Relaxed structures: BaTiAs2O8

One point defect at a time was put into BaTiAs2O8: As vacancy; Ti-on-As antisite; Ti interstitial. The perfect cell has 36 atoms. Its lattice was held, and the atoms relaxed.

BaTiAs2O8 (P-3), relaxed in r2SCAN:
{"group": "P-3", "cell": {"a": 5.101, "c": 7.661}, "sites": [["As", "2d", "1/3", "2/3", 0.7224], ["Ba", "1a", 0, 0, 0], ["O", "2d", "1/3", "2/3", 0.939], ["O", "6g", 0.052, 0.7264, 0.6535], ["Ti", "1b", 0, 0, 0.5]]}

BaTiAs2O8 (P-3), relaxed in r2SCAN+D3(BJ):
{"group": "P-3", "cell": {"a": 5.065, "c": 7.607}, "sites": [["As", "2d", "1/3", "2/3", 0.2763], ["Ba", "1a", 0, 0, 0], ["O", "2d", "1/3", "2/3", 0.0584], ["O", "6g", 0.0465, 0.3255, 0.3457], ["Ti", "1b", 0, 0, 0.5]]}

A neutral As vacancy in BaTiAs2O8 (P-3), 36-atom cell, spin-polarized, relaxed in r2SCAN:
35
Lattice="-7.6519 4.4178 0 -7.6519 -4.4178 0 5.1013 0 7.6607" pbc="T T T"
Ba -7.646 4.34 0.119
O -2.555 -1.493 0.43
O -5.012 2.884 0.428
O -7.609 -0.847 2.012
As -2.563 -1.54 2.104
As -5.042 2.956 2.093
O -6.302 -1.027 2.371
O -3.692 -0.343 2.542
O -0.665 1.189 2.496
O -10.746 1.314 2.534
O -6.072 4.196 2.549
O -11.075 -1.254 2.595
O -5.644 1.473 2.643
O -0.997 -1.393 2.686
O -8.288 -0.018 2.776
Ti -0.088 0.122 3.636
Ti -5.145 0.064 3.806
Ti -10.255 -0.043 3.866
O -4.561 -1.513 4.716
O -4.123 -4.237 4.899
O -9.252 1.164 4.923
O 0.593 -1.459 5.034
O -1.524 0.178 5.028
O -4.132 1.177 4.952
O -2.006 2.939 5.018
O -6.611 0.214 5.06
O 0.948 1.195 5.05
As -5.104 -2.935 5.43
As -2.542 1.409 5.527
As -7.677 1.496 5.497
O -4.879 -2.824 7.076
O -7.811 1.443 7.169
O -2.611 1.359 7.19
Ba 0.18 0.028 7.536
Ba -5.28 0.09 7.619

A neutral As vacancy in BaTiAs2O8 (P-3), 36-atom cell, spin-polarized, relaxed in PBEsol:
35
Lattice="-7.6749 4.4311 0 -7.6749 -4.4311 0 5.1166 0 7.5531" pbc="T T T"
Ba -7.67 4.354 0.107
O -2.547 -1.486 0.368
O -5.017 2.901 0.354
As -2.569 -1.546 2.05
As -5.048 2.969 2.028
O -7.676 -0.883 2.059
O -6.347 -0.996 2.334
O -0.659 1.158 2.416
O -11.09 -1.244 2.525
O -3.725 -0.349 2.473
O -10.774 1.306 2.466
O -6.104 4.203 2.486
O -5.643 1.47 2.575
O -1.002 -1.41 2.664
O -8.324 -0.003 2.809
Ti -0.084 0.106 3.581
Ti -5.161 0.066 3.747
Ti -10.269 -0.045 3.801
O -4.585 -1.512 4.644
O -4.125 -4.255 4.826
O -9.306 1.171 4.897
O -4.143 1.167 4.894
O 0.589 -1.451 4.97
O -6.625 0.223 4.999
O -1.505 0.181 4.98
O 0.949 1.183 4.98
O -2.015 2.952 4.953
As -5.115 -2.951 5.361
As -7.708 1.508 5.439
As -2.545 1.413 5.474
O -4.892 -2.836 7.014
O -2.621 1.367 7.143
O -7.818 1.455 7.12
Ba 0.206 0.036 7.423
Ba -5.321 0.11 7.491

A neutral As vacancy in BaTiAs2O8 (P-3), 36-atom cell, spin-polarized, relaxed in r2SCAN+D3(BJ):
35
Lattice="-7.5972 4.3863 0 -7.5972 -4.3863 0 5.0648 0 7.6072" pbc="T T T"
Ba -7.593 4.326 0.106
O -2.532 -1.48 0.409
O -4.984 2.87 0.404
O -7.551 -0.851 1.975
As -2.538 -1.526 2.081
As -5.013 2.938 2.068
O -6.257 -1.049 2.359
O -3.655 -0.319 2.519
O -0.696 1.189 2.479
O -10.686 1.305 2.515
O -6.019 4.195 2.527
O -10.989 -1.267 2.572
O -5.634 1.461 2.613
O -0.969 -1.399 2.659
O -8.238 -0.017 2.726
Ti -0.089 0.128 3.609
Ti -10.176 -0.05 3.837
Ti -5.112 0.065 3.781
O -4.5 -1.503 4.684
O -4.101 -4.231 4.876
O -9.195 1.172 4.894
O -4.116 1.192 4.927
O 0.619 -1.444 4.993
O -1.527 0.145 4.998
O -6.575 0.193 5.036
O 0.929 1.213 5.019
O -1.964 2.914 4.994
As -5.065 -2.915 5.399
As -2.522 1.392 5.499
As -7.618 1.493 5.467
O -4.837 -2.797 7.044
O -7.759 1.458 7.137
O -2.587 1.332 7.161
Ba 0.164 0.024 7.493
Ba -5.217 0.075 7.575

A neutral Ti-on-As antisite in BaTiAs2O8 (P-3), 36-atom cell, spin-polarized, relaxed in r2SCAN:
{"group": "R3", "cell": {"a": 8.836, "c": 22.982}, "sites": [["As", "3a", 0, 0, 0.0959], ["As", "3a", 0, 0, 0.759], ["As", "9b", 0.0003, 0.3356, 0.2399], ["Ba", "9b", 0.0047, 0.6701, 0.9989], ["O", "3a", 0, 0, 0.0233], ["O", "3a", 0, 0, 0.3516], ["O", "3a", 0, 0, 0.6858], ["O", "9b", 0.0055, 0.3268, 0.6463], ["O", "9b", 0.0733, 0.5419, 0.8868], ["O", "9b", 0.0746, 0.542, 0.5542], ["O", "9b", 0.0759, 0.5409, 0.2151], ["O", "9b", 0.1857, 0.7481, 0.1134], ["O", "9b", 0.1967, 0.7365, 0.4471], ["O", "9b", 0.209, 0.1158, 0.1195], ["Ti", "3a", 0, 0, 0.4271], ["Ti", "9b", 0.0028, 0.6624, 0.8313]]}

A neutral Ti interstitial in BaTiAs2O8 (P-3), 36-atom cell, relaxed in r2SCAN:
37
Lattice="-7.6519 4.4178 0 -7.6519 -4.4178 0 5.1013 0 7.6607" pbc="T T T"
Ba -9.828 -0.363 0.034
O -2.603 -1.304 0.476
O -7.615 -1.691 0.772
O -12.54 -0.722 1.035
Ti -5.034 -3.148 1.422
O -5.051 -1.418 2.035
As -2.479 -1.511 2.115
O -5.336 1.165 2.261
O -6.415 -3.664 2.417
O -10.833 1.309 2.383
As -7.582 -1.521 2.49
O -0.825 -1.357 2.544
O -8.782 -0.18 2.633
As -5.176 2.909 2.625
O -1.056 1.503 2.926
O -3.433 2.98 2.92
O -3.13 -0.312 3.096
Ti -4.982 -0.154 3.552
Ti -0.203 0.128 3.725
Ti -10.157 -0.172 3.832
O -6.632 0.284 4.836
O -4.171 -4.198 4.895
O -4.671 -1.5 4.933
O -4.182 1.147 4.907
O 0.474 -1.391 5.044
O 0.839 1.184 5.022
O -9.28 1.171 5.109
O -1.538 0.188 5.156
O -1.987 2.975 5.19
As -5.204 -2.999 5.447
As -7.646 1.47 5.424
As -2.638 1.429 5.521
O -5.161 -2.978 7.12
O -2.694 1.417 7.196
O -7.601 1.488 7.178
Ba -0.056 0.063 7.478
Ba 4.826 -0.021 7.556

A neutral Ti interstitial in BaTiAs2O8 (P-3), 36-atom cell, relaxed in PBEsol:
37
Lattice="-7.6749 4.4311 0 -7.6749 -4.4311 0 5.1166 0 7.5531" pbc="T T T"
Ba -9.827 -0.418 0.08
O -2.644 -1.253 0.422
O -7.613 -1.723 0.734
O -12.546 -0.687 1.013
Ti -5.049 -3.178 1.398
As -2.499 -1.515 2.059
O -5.069 -1.439 2.054
O -5.323 1.164 2.2
O -10.851 1.289 2.292
O -6.452 -3.705 2.388
As -7.58 -1.562 2.466
O -0.825 -1.359 2.47
O -8.78 -0.183 2.602
As -5.164 2.918 2.605
O -1.092 1.489 2.867
O -3.4 2.981 2.854
O -3.124 -0.338 3.1
Ti -4.982 -0.141 3.511
Ti -0.231 0.124 3.659
Ti -10.174 -0.17 3.768
O -6.658 0.292 4.715
O -4.189 -4.18 4.775
O -4.199 1.171 4.822
O -4.717 -1.458 4.934
O 0.473 -1.382 4.939
O -9.324 1.179 5.042
O 0.815 1.189 4.966
O -1.534 0.197 5.122
O -2.006 3.01 5.157
As -7.674 1.481 5.316
As -5.238 -2.997 5.375
As -2.651 1.444 5.474
O -5.175 -3.015 7.057
O -7.609 1.524 7.079
O -2.742 1.417 7.152
Ba -0.044 0.019 7.375
Ba 4.805 0 7.454

A neutral Ti interstitial in BaTiAs2O8 (P-3), 36-atom cell, relaxed in r2SCAN+D3(BJ):
37
Lattice="-7.5972 4.3863 0 -7.5972 -4.3863 0 5.0648 0 7.6072" pbc="T T T"
Ba -9.76 -0.353 0.028
O -2.585 -1.327 0.449
O -7.532 -1.673 0.758
O -12.484 -0.735 1.006
Ti -4.993 -3.127 1.406
O -5.003 -1.404 2.012
As -2.467 -1.495 2.092
O -5.352 1.153 2.255
O -6.364 -3.631 2.42
O -10.762 1.294 2.376
As -7.51 -1.498 2.474
O -0.812 -1.351 2.52
O -8.7 -0.153 2.606
As -5.153 2.889 2.611
O -1.05 1.511 2.907
O -3.402 2.947 2.872
O -3.109 -0.276 3.051
Ti -4.968 -0.159 3.536
Ti -0.2 0.129 3.702
Ti -10.084 -0.173 3.795
O -6.593 0.251 4.823
O -4.153 -4.204 4.868
O -4.597 -1.503 4.902
O -4.171 1.153 4.886
O 0.499 -1.38 4.999
O 0.821 1.2 5.007
O -1.542 0.162 5.122
O -9.23 1.187 5.062
O -1.949 2.954 5.151
As -5.162 -2.987 5.424
As -7.595 1.462 5.379
As -2.62 1.42 5.487
O -5.115 -2.962 7.095
O -7.554 1.479 7.123
O -2.662 1.417 7.162
Ba -0.063 0.08 7.433
Ba 4.813 -0.034 7.507
